Relaxed structures: MgTi2Au3

In MgTi2Au3, every Ti atom was replaced by Mn, Zr or Hf. Each began in the structure of MgTi2Au3, and the atoms and the lattice relaxed within its symmetry.

MgTi2Au3 (P4/mmm), spin-polarized, relaxed in r2SCAN (our DFT code):
{"group": "P4/mmm", "cell": {"a": 3.027, "c": 11.226}, "sites": [["Au", "1d", 0.5, 0.5, 0.5], ["Au", "2h", 0.5, 0.5, 0.1674], ["Mg", "1a", 0, 0, 0], ["Ti", "2g", 0, 0, 0.331]]}

MgTi2Au3 (P4/mmm), spin-polarized, relaxed in PBEsol (our DFT code):
{"group": "P4/mmm", "cell": {"a": 3.005, "c": 11.125}, "sites": [["Au", "1d", 0.5, 0.5, 0.5], ["Au", "2h", 0.5, 0.5, 0.1703], ["Mg", "1a", 0, 0, 0], ["Ti", "2g", 0, 0, 0.333]]}

MgTi2Au3 (P4/mmm), spin-polarized, relaxed in r2SCAN+rVV10 (our DFT code):
{"group": "P4/mmm", "cell": {"a": 3.01, "c": 11.206}, "sites": [["Au", "1d", 0.5, 0.5, 0.5], ["Au", "2h", 0.5, 0.5, 0.1671], ["Mg", "1a", 0, 0, 0], ["Ti", "2g", 0, 0, 0.3311]]}

MgTi2Au3 (P4/mmm), spin-polarized, relaxed in mBEEF (VASP):
{"group": "P4/mmm", "cell": {"a": 3.005, "c": 11.157}, "sites": [["Au", "1d", 0.5, 0.5, 0.5], ["Au", "2h", 0.5, 0.5, 0.1666], ["Mg", "1a", 0, 0, 0], ["Ti", "2g", 0, 0, 0.3314]]}

MgTi2Au3 (P4/mmm), spin-polarized, relaxed in HISS (our DFT code):
{"group": "P4/mmm", "cell": {"a": 3.014, "c": 11.429}, "sites": [["Au", "1d", 0.5, 0.5, 0.5], ["Au", "2h", 0.5, 0.5, 0.1655], ["Mg", "1a", 0, 0, 0], ["Ti", "2g", 0, 0, 0.3309]]}

MgMn2Au3 (P4/mmm), spin-polarized, not the ground state, relaxed in PBEsol (our DFT code):
{"group": "P4/mmm", "cell": {"a": 3.173, "c": 9.678}, "sites": [["Au", "1d", 0.5, 0.5, 0.5], ["Au", "2h", 0.5, 0.5, 0.1783], ["Mg", "1a", 0, 0, 0], ["Mn", "2g", 0, 0, 0.3371]]}

MgMn2Au3 (P4/mmm), spin-polarized, not the ground state, relaxed in r2SCAN+rVV10 (our DFT code):
{"group": "P4/mmm", "cell": {"a": 3.194, "c": 9.77}, "sites": [["Au", "1d", 0.5, 0.5, 0.5], ["Au", "2h", 0.5, 0.5, 0.1729], ["Mg", "1a", 0, 0, 0], ["Mn", "2g", 0, 0, 0.3359]]}

MgMn2Au3 (P4/mmm), spin-polarized, not the ground state, relaxed in HSE06 (our DFT code):
{"group": "P4/mmm", "cell": {"a": 3.301, "c": 9.568}, "sites": [["Au", "1d", 0.5, 0.5, 0.5], ["Au", "2h", 0.5, 0.5, 0.169], ["Mg", "1a", 0, 0, 0], ["Mn", "2g", 0, 0, 0.3352]]}

MgMn2Au3 (P4/mmm), spin-polarized, not the ground state, relaxed in HISS (our DFT code):
{"group": "P4/mmm", "cell": {"a": 3.316, "c": 9.54}, "sites": [["Au", "1d", 0.5, 0.5, 0.5], ["Au", "2h", 0.5, 0.5, 0.168], ["Mg", "1a", 0, 0, 0], ["Mn", "2g", 0, 0, 0.3346]]}

MgZr2Au3 (P4/mmm), relaxed in r2SCAN+rVV10 (our DFT code):
{"group": "P4/mmm", "cell": {"a": 3.137, "c": 11.356}, "sites": [["Au", "1d", 0.5, 0.5, 0.5], ["Au", "2h", 0.5, 0.5, 0.153], ["Mg", "1a", 0, 0, 0], ["Zr", "2g", 0, 0, 0.3259]]}

MgZr2Au3 (P4/mmm), relaxed in mBEEF (VASP):
{"group": "P4/mmm", "cell": {"a": 3.139, "c": 11.243}, "sites": [["Au", "1d", 0.5, 0.5, 0.5], ["Au", "2h", 0.5, 0.5, 0.1529], ["Mg", "1a", 0, 0, 0], ["Zr", "2g", 0, 0, 0.3256]]}

MgZr2Au3 (P4/mmm), relaxed in HISS (our DFT code):
{"group": "P4/mmm", "cell": {"a": 3.151, "c": 11.469}, "sites": [["Au", "1d", 0.5, 0.5, 0.5], ["Au", "2h", 0.5, 0.5, 0.1554], ["Mg", "1a", 0, 0, 0], ["Zr", "2g", 0, 0, 0.3274]]}

MgHf2Au3 (P4/mmm), relaxed in PBEsol (our DFT code):
{"group": "P4/mmm", "cell": {"a": 3.141, "c": 11.128}, "sites": [["Au", "1d", 0.5, 0.5, 0.5], ["Au", "2h", 0.5, 0.5, 0.1605], ["Hf", "2g", 0, 0, 0.3278], ["Mg", "1a", 0, 0, 0]]}

MgHf2Au3 (P4/mmm), relaxed in r2SCAN+rVV10 (our DFT code):
{"group": "P4/mmm", "cell": {"a": 3.156, "c": 11.09}, "sites": [["Au", "1d", 0.5, 0.5, 0.5], ["Au", "2h", 0.5, 0.5, 0.1589], ["Hf", "2g", 0, 0, 0.3269], ["Mg", "1a", 0, 0, 0]]}

MgHf2Au3 (P4/mmm), relaxed in mBEEF (VASP):
{"group": "P4/mmm", "cell": {"a": 3.144, "c": 10.982}, "sites": [["Au", "1d", 0.5, 0.5, 0.5], ["Au", "2h", 0.5, 0.5, 0.1609], ["Hf", "2g", 0, 0, 0.3269], ["Mg", "1a", 0, 0, 0]]}

MgHf2Au3 (P4/mmm), relaxed in HSE06 (our DFT code):
{"group": "P4/mmm", "cell": {"a": 3.192, "c": 11.153}, "sites": [["Au", "1d", 0.5, 0.5, 0.5], ["Au", "2h", 0.5, 0.5, 0.162], ["Hf", "2g", 0, 0, 0.3277], ["Mg", "1a", 0, 0, 0]]}

MgZr2Au3 (P4/mmm), held on the lattice of MgTi2Au3, relaxed in r2SCAN (our DFT code):
{"group": "P4/mmm", "cell": {"a": 3.026, "c": 11.23}, "sites": [["Au", "1d", 0.5, 0.5, 0.5], ["Au", "2h", 0.5, 0.5, 0.1482], ["Mg", "1a", 0, 0, 0], ["Zr", "2g", 0, 0, 0.3243]]}

MgZr2Au3 (P4/mmm), held on the lattice of MgTi2Au3, relaxed in PBEsol (our DFT code):
{"group": "P4/mmm", "cell": {"a": 3.005, "c": 11.124}, "sites": [["Au", "1d", 0.5, 0.5, 0.5], ["Au", "2h", 0.5, 0.5, 0.1494], ["Mg", "1a", 0, 0, 0], ["Zr", "2g", 0, 0, 0.3248]]}

MgZr2Au3 (P4/mmm), held on the lattice of MgTi2Au3, relaxed in r2SCAN+rVV10 (our DFT code):
{"group": "P4/mmm", "cell": {"a": 3.01, "c": 11.207}, "sites": [["Au", "1d", 0.5, 0.5, 0.5], ["Au", "2h", 0.5, 0.5, 0.1478], ["Mg", "1a", 0, 0, 0], ["Zr", "2g", 0, 0, 0.3241]]}

MgZr2Au3 (P4/mmm), held on the lattice of MgTi2Au3, relaxed in mBEEF (VASP):
{"group": "P4/mmm", "cell": {"a": 3.005, "c": 11.157}, "sites": [["Au", "1d", 0.5, 0.5, 0.5], ["Au", "2h", 0.5, 0.5, 0.1482], ["Mg", "1a", 0, 0, 0], ["Zr", "2g", 0, 0, 0.3243]]}

MgZr2Au3 (P4/mmm), held on the lattice of MgTi2Au3, relaxed in HSE06 (our DFT code):
{"group": "P4/mmm", "cell": {"a": 3.01, "c": 11.39}, "sites": [["Au", "1d", 0.5, 0.5, 0.5], ["Au", "2h", 0.5, 0.5, 0.1496], ["Mg", "1a", 0, 0, 0], ["Zr", "2g", 0, 0, 0.3249]]}

MgZr2Au3 (P4/mmm), held on the lattice of MgTi2Au3, relaxed in HISS (our DFT code):
{"group": "P4/mmm", "cell": {"a": 3.013, "c": 11.439}, "sites": [["Au", "1d", 0.5, 0.5, 0.5], ["Au", "2h", 0.5, 0.5, 0.1496], ["Mg", "1a", 0, 0, 0], ["Zr", "2g", 0, 0, 0.3249]]}
